Relaxed structures: KCoO2

Biaxial strain was applied to KCoO2 in the (001) plane. Positive strain is tensile. The atoms and the rest of the lattice relaxed, so that the only stress is the imposed one.

KCoO2 (P4/nmm), spin-polarized, not the ground state, relaxed in HSE06:
{"group": "P4/nmm", "origin": 2, "cell": {"a": 3.806, "c": 8.003}, "sites": [["Co", "2c", 0.25, 0.25, 0.0922], ["K", "2c", 0.25, 0.25, 0.656], ["O", "2a", 0.25, 0.75, 0], ["O", "2c", 0.25, 0.25, 0.3072]]}

KCoO2 (P4/nmm), spin-polarized, not the ground state, relaxed in PBEsol:
{"group": "P4/nmm", "origin": 2, "cell": {"a": 3.793, "c": 7.878}, "sites": [["Co", "2c", 0.25, 0.25, 0.0941], ["K", "2c", 0.25, 0.25, 0.6623], ["O", "2a", 0.25, 0.75, 0], ["O", "2c", 0.25, 0.25, 0.3137]]}

KCoO2 (P4/nmm), spin-polarized, not the ground state, relaxed in r2SCAN:
{"group": "P4/nmm", "origin": 2, "cell": {"a": 3.812, "c": 7.893}, "sites": [["Co", "2c", 0.25, 0.25, 0.093], ["K", "2c", 0.25, 0.25, 0.6604], ["O", "2a", 0.25, 0.75, 0], ["O", "2c", 0.25, 0.25, 0.3119]]}

KCoO2 (P4/nmm), spin-polarized, not the ground state, relaxed in r2SCAN+rVV10:
{"group": "P4/nmm", "origin": 2, "cell": {"a": 3.8, "c": 7.82}, "sites": [["Co", "2c", 0.25, 0.25, 0.0936], ["K", "2c", 0.25, 0.25, 0.6605], ["O", "2a", 0.25, 0.75, 0], ["O", "2c", 0.25, 0.25, 0.3143]]}

KCoO2 (P4/nmm), spin-polarized, not the ground state, relaxed in B3LYP:
{"group": "P4/nmm", "origin": 2, "cell": {"a": 3.839, "c": 8.086}, "sites": [["Co", "2c", 0.25, 0.25, 0.0931], ["K", "2c", 0.25, 0.25, 0.6549], ["O", "2a", 0.25, 0.75, 0], ["O", "2c", 0.25, 0.25, 0.3074]]}

KCoO2 (P4/nmm), -2% biaxial strain in the (001) plane, spin-polarized, not the ground state, relaxed in HSE06:
{"group": "P4/nmm", "origin": 2, "cell": {"a": 3.73, "c": 8.159}, "sites": [["Co", "2c", 0.25, 0.25, 0.0943], ["K", "2c", 0.25, 0.25, 0.6522], ["O", "2a", 0.25, 0.75, 0], ["O", "2c", 0.25, 0.25, 0.3056]]}

KCoO2 (P4/nmm), -2% biaxial strain in the (001) plane, spin-polarized, not the ground state, relaxed in PBEsol:
{"group": "P4/nmm", "origin": 2, "cell": {"a": 3.717, "c": 8.02}, "sites": [["Co", "2c", 0.25, 0.25, 0.0955], ["K", "2c", 0.25, 0.25, 0.6579], ["O", "2a", 0.25, 0.75, 0], ["O", "2c", 0.25, 0.25, 0.3119]]}

KCoO2 (P4/nmm), -2% biaxial strain in the (001) plane, spin-polarized, not the ground state, relaxed in r2SCAN:
{"group": "P4/nmm", "origin": 2, "cell": {"a": 3.736, "c": 8.037}, "sites": [["Co", "2c", 0.25, 0.25, 0.0953], ["K", "2c", 0.25, 0.25, 0.6559], ["O", "2a", 0.25, 0.75, 0], ["O", "2c", 0.25, 0.25, 0.3106]]}

KCoO2 (P4/nmm), -2% biaxial strain in the (001) plane, spin-polarized, not the ground state, relaxed in r2SCAN+rVV10:
{"group": "P4/nmm", "origin": 2, "cell": {"a": 3.724, "c": 7.962}, "sites": [["Co", "2c", 0.25, 0.25, 0.0959], ["K", "2c", 0.25, 0.25, 0.6562], ["O", "2a", 0.25, 0.75, 0], ["O", "2c", 0.25, 0.25, 0.313]]}

KCoO2 (P4/nmm), -2% biaxial strain in the (001) plane, spin-polarized, not the ground state, relaxed in B3LYP:
{"group": "P4/nmm", "origin": 2, "cell": {"a": 3.762, "c": 8.24}, "sites": [["Co", "2c", 0.25, 0.25, 0.095], ["K", "2c", 0.25, 0.25, 0.6512], ["O", "2a", 0.25, 0.75, 0], ["O", "2c", 0.25, 0.25, 0.3057]]}

KCoO2 (P4/nmm), -1% biaxial strain in the (001) plane, spin-polarized, not the ground state, relaxed in HSE06:
{"group": "P4/nmm", "origin": 2, "cell": {"a": 3.768, "c": 8.076}, "sites": [["Co", "2c", 0.25, 0.25, 0.0932], ["K", "2c", 0.25, 0.25, 0.6542], ["O", "2a", 0.25, 0.75, 0], ["O", "2c", 0.25, 0.25, 0.3064]]}

KCoO2 (P4/nmm), -1% biaxial strain in the (001) plane, spin-polarized, not the ground state, relaxed in PBEsol:
{"group": "P4/nmm", "origin": 2, "cell": {"a": 3.755, "c": 7.947}, "sites": [["Co", "2c", 0.25, 0.25, 0.0951], ["K", "2c", 0.25, 0.25, 0.6604], ["O", "2a", 0.25, 0.75, 0], ["O", "2c", 0.25, 0.25, 0.313]]}

KCoO2 (P4/nmm), -1% biaxial strain in the (001) plane, spin-polarized, not the ground state, relaxed in r2SCAN:
{"group": "P4/nmm", "origin": 2, "cell": {"a": 3.774, "c": 7.96}, "sites": [["Co", "2c", 0.25, 0.25, 0.0941], ["K", "2c", 0.25, 0.25, 0.6582], ["O", "2a", 0.25, 0.75, 0], ["O", "2c", 0.25, 0.25, 0.3114]]}

KCoO2 (P4/nmm), -1% biaxial strain in the (001) plane, spin-polarized, not the ground state, relaxed in r2SCAN+rVV10:
{"group": "P4/nmm", "origin": 2, "cell": {"a": 3.761, "c": 7.885}, "sites": [["Co", "2c", 0.25, 0.25, 0.0948], ["K", "2c", 0.25, 0.25, 0.6585], ["O", "2a", 0.25, 0.75, 0], ["O", "2c", 0.25, 0.25, 0.3138]]}

KCoO2 (P4/nmm), -1% biaxial strain in the (001) plane, spin-polarized, not the ground state, relaxed in B3LYP:
{"group": "P4/nmm", "origin": 2, "cell": {"a": 3.801, "c": 8.159}, "sites": [["Co", "2c", 0.25, 0.25, 0.094], ["K", "2c", 0.25, 0.25, 0.653], ["O", "2a", 0.25, 0.75, 0], ["O", "2c", 0.25, 0.25, 0.3066]]}

KCoO2 (P4/nmm), +1% biaxial strain in the (001) plane, spin-polarized, not the ground state, relaxed in HSE06:
{"group": "P4/nmm", "origin": 2, "cell": {"a": 3.844, "c": 7.936}, "sites": [["Co", "2c", 0.25, 0.25, 0.0913], ["K", "2c", 0.25, 0.25, 0.6575], ["O", "2a", 0.25, 0.75, 0], ["O", "2c", 0.25, 0.25, 0.3079]]}

KCoO2 (P4/nmm), +1% biaxial strain in the (001) plane, spin-polarized, not the ground state, relaxed in PBEsol:
{"group": "P4/nmm", "origin": 2, "cell": {"a": 3.831, "c": 7.815}, "sites": [["Co", "2c", 0.25, 0.25, 0.093], ["K", "2c", 0.25, 0.25, 0.6639], ["O", "2a", 0.25, 0.75, 0], ["O", "2c", 0.25, 0.25, 0.3142]]}

KCoO2 (P4/nmm), +1% biaxial strain in the (001) plane, spin-polarized, not the ground state, relaxed in r2SCAN:
{"group": "P4/nmm", "origin": 2, "cell": {"a": 3.85, "c": 7.832}, "sites": [["Co", "2c", 0.25, 0.25, 0.092], ["K", "2c", 0.25, 0.25, 0.662], ["O", "2a", 0.25, 0.75, 0], ["O", "2c", 0.25, 0.25, 0.3124]]}

KCoO2 (P4/nmm), +1% biaxial strain in the (001) plane, spin-polarized, not the ground state, relaxed in r2SCAN+rVV10:
{"group": "P4/nmm", "origin": 2, "cell": {"a": 3.837, "c": 7.761}, "sites": [["Co", "2c", 0.25, 0.25, 0.0925], ["K", "2c", 0.25, 0.25, 0.6623], ["O", "2a", 0.25, 0.75, 0], ["O", "2c", 0.25, 0.25, 0.3147]]}

KCoO2 (P4/nmm), +1% biaxial strain in the (001) plane, spin-polarized, not the ground state, relaxed in B3LYP:
{"group": "P4/nmm", "origin": 2, "cell": {"a": 3.877, "c": 8.019}, "sites": [["Co", "2c", 0.25, 0.25, 0.0922], ["K", "2c", 0.25, 0.25, 0.6564], ["O", "2a", 0.25, 0.75, 0], ["O", "2c", 0.25, 0.25, 0.3081]]}

KCoO2 (P4/nmm), +2% biaxial strain in the (001) plane, spin-polarized, not the ground state, relaxed in HSE06:
{"group": "P4/nmm", "origin": 2, "cell": {"a": 3.882, "c": 7.876}, "sites": [["Co", "2c", 0.25, 0.25, 0.0905], ["K", "2c", 0.25, 0.25, 0.659], ["O", "2a", 0.25, 0.75, 0], ["O", "2c", 0.25, 0.25, 0.3085]]}

KCoO2 (P4/nmm), +2% biaxial strain in the (001) plane, spin-polarized, not the ground state, relaxed in PBEsol:
{"group": "P4/nmm", "origin": 2, "cell": {"a": 3.869, "c": 7.759}, "sites": [["Co", "2c", 0.25, 0.25, 0.092], ["K", "2c", 0.25, 0.25, 0.6654], ["O", "2a", 0.25, 0.75, 0], ["O", "2c", 0.25, 0.25, 0.3146]]}

KCoO2 (P4/nmm), +2% biaxial strain in the (001) plane, spin-polarized, not the ground state, relaxed in r2SCAN:
{"group": "P4/nmm", "origin": 2, "cell": {"a": 3.889, "c": 7.777}, "sites": [["Co", "2c", 0.25, 0.25, 0.091], ["K", "2c", 0.25, 0.25, 0.6634], ["O", "2a", 0.25, 0.75, 0], ["O", "2c", 0.25, 0.25, 0.3128]]}

KCoO2 (P4/nmm), +2% biaxial strain in the (001) plane, spin-polarized, not the ground state, relaxed in r2SCAN+rVV10:
{"group": "P4/nmm", "origin": 2, "cell": {"a": 3.875, "c": 7.708}, "sites": [["Co", "2c", 0.25, 0.25, 0.0915], ["K", "2c", 0.25, 0.25, 0.6637], ["O", "2a", 0.25, 0.75, 0], ["O", "2c", 0.25, 0.25, 0.315]]}

KCoO2 (P4/nmm), +2% biaxial strain in the (001) plane, spin-polarized, not the ground state, relaxed in B3LYP:
{"group": "P4/nmm", "origin": 2, "cell": {"a": 3.916, "c": 7.958}, "sites": [["Co", "2c", 0.25, 0.25, 0.0914], ["K", "2c", 0.25, 0.25, 0.6577], ["O", "2a", 0.25, 0.75, 0], ["O", "2c", 0.25, 0.25, 0.3087]]}

KCoO2 (P4/nmm), +2% biaxial strain in the (001) plane, other dimensions held, spin-polarized, not the ground state, relaxed in HSE06:
{"group": "P4/nmm", "origin": 2, "cell": {"a": 3.882, "c": 8.003}, "sites": [["Co", "2c", 0.25, 0.25, 0.0899], ["K", "2c", 0.25, 0.25, 0.6597], ["O", "2a", 0.25, 0.75, 0], ["O", "2c", 0.25, 0.25, 0.3049]]}

KCoO2 (P4/nmm), +2% biaxial strain in the (001) plane, other dimensions held, spin-polarized, not the ground state, relaxed in PBEsol:
{"group": "P4/nmm", "origin": 2, "cell": {"a": 3.869, "c": 7.877}, "sites": [["Co", "2c", 0.25, 0.25, 0.0915], ["K", "2c", 0.25, 0.25, 0.6657], ["O", "2a", 0.25, 0.75, 0], ["O", "2c", 0.25, 0.25, 0.3111]]}

KCoO2 (P4/nmm), +2% biaxial strain in the (001) plane, other dimensions held, spin-polarized, not the ground state, relaxed in r2SCAN:
{"group": "P4/nmm", "origin": 2, "cell": {"a": 3.889, "c": 7.894}, "sites": [["Co", "2c", 0.25, 0.25, 0.0906], ["K", "2c", 0.25, 0.25, 0.6634], ["O", "2a", 0.25, 0.75, 0], ["O", "2c", 0.25, 0.25, 0.3095]]}

KCoO2 (P4/nmm), +2% biaxial strain in the (001) plane, other dimensions held, spin-polarized, not the ground state, relaxed in r2SCAN+rVV10:
{"group": "P4/nmm", "origin": 2, "cell": {"a": 3.875, "c": 7.82}, "sites": [["Co", "2c", 0.25, 0.25, 0.0911], ["K", "2c", 0.25, 0.25, 0.6633], ["O", "2a", 0.25, 0.75, 0], ["O", "2c", 0.25, 0.25, 0.3119]]}

KCoO2 (P4/nmm), +2% biaxial strain in the (001) plane, other dimensions held, spin-polarized, not the ground state, relaxed in B3LYP:
{"group": "P4/nmm", "origin": 2, "cell": {"a": 3.916, "c": 8.086}, "sites": [["Co", "2c", 0.25, 0.25, 0.0909], ["K", "2c", 0.25, 0.25, 0.6584], ["O", "2a", 0.25, 0.75, 0], ["O", "2c", 0.25, 0.25, 0.3052]]}
